Computed properties of AuAgSb3 (C2)

AuAgSb3 was modelled from AuAgSn3 (C2; itself made from AuSn4 by substitution) by replacing Sn by Sb.

The geometry is from PBEsol (VASP, 450 eV cutoff) under symmetry constraints. Values from the machine-learned potential MACE-MPA-0 follow a separate relaxation.

Computing times, on virtual CPUs of a shared server
Method | k-points | One run
PBEsol (VASP) | 5×5×5 | 4 min on 1 CPU
r2SCAN+rVV10 (VASP) | 5×5×5 | 7.1 min on 2 CPUs
MACE-MPA-0 | n/a | under 1 s on 1 CPU
One run is the wall time to compute the 10-atom cell from scratch, at fixed geometry with those k-points, plus any analysis of its bands, orbitals and charges, which differs between methods.

The density of states is a broadened average over interpolated bands, and can be 20% or more from the value at the Fermi level itself.

The crystal is monoclinic (C2). Its primitive cell in JSON:
{"lattice_angstrom": [[0.1617, 5.8003, 3.23], [0.1617, -5.8003, 3.23], [6.4508, 0.0, -0.2227]], "species": ["Ag", "Ag", "Sb", "Sb", "Sb", "Sb", "Sb", "Sb", "Au", "Au"], "fractional": [[0.9697, 0.7024, 0.6578], [0.2976, 0.0303, 0.3422], [0.566, 0.7695, 0.8448], [0.2305, 0.434, 0.1552], [0.0148, 0.3048, 0.6637], [0.6952, 0.9852, 0.3363], [0.4265, 0.1221, 0.7662], [0.8779, 0.5735, 0.2338], [0.0129, 0.9871, 0.0], [0.4892, 0.5108, 0.5]]}

Property | Method and value
Formation energy (eV/atom) | PBEsol gives 0.070, MACE-MPA-0 gives 0.047
Volume per atom (Å³) | PBEsol gives 24.21, MACE-MPA-0 gives 25.58
Bulk modulus (GPa) | MACE-MPA-0 gives 60
Density of states at E_F (states/eV per atom) | PBEsol gives 0.43

It has no band gap in PBEsol.

At 0 K, MACE-MPA-0 finds no imaginary vibration in a supercell of 80 atoms. In PBEsol it is unstable against its elements.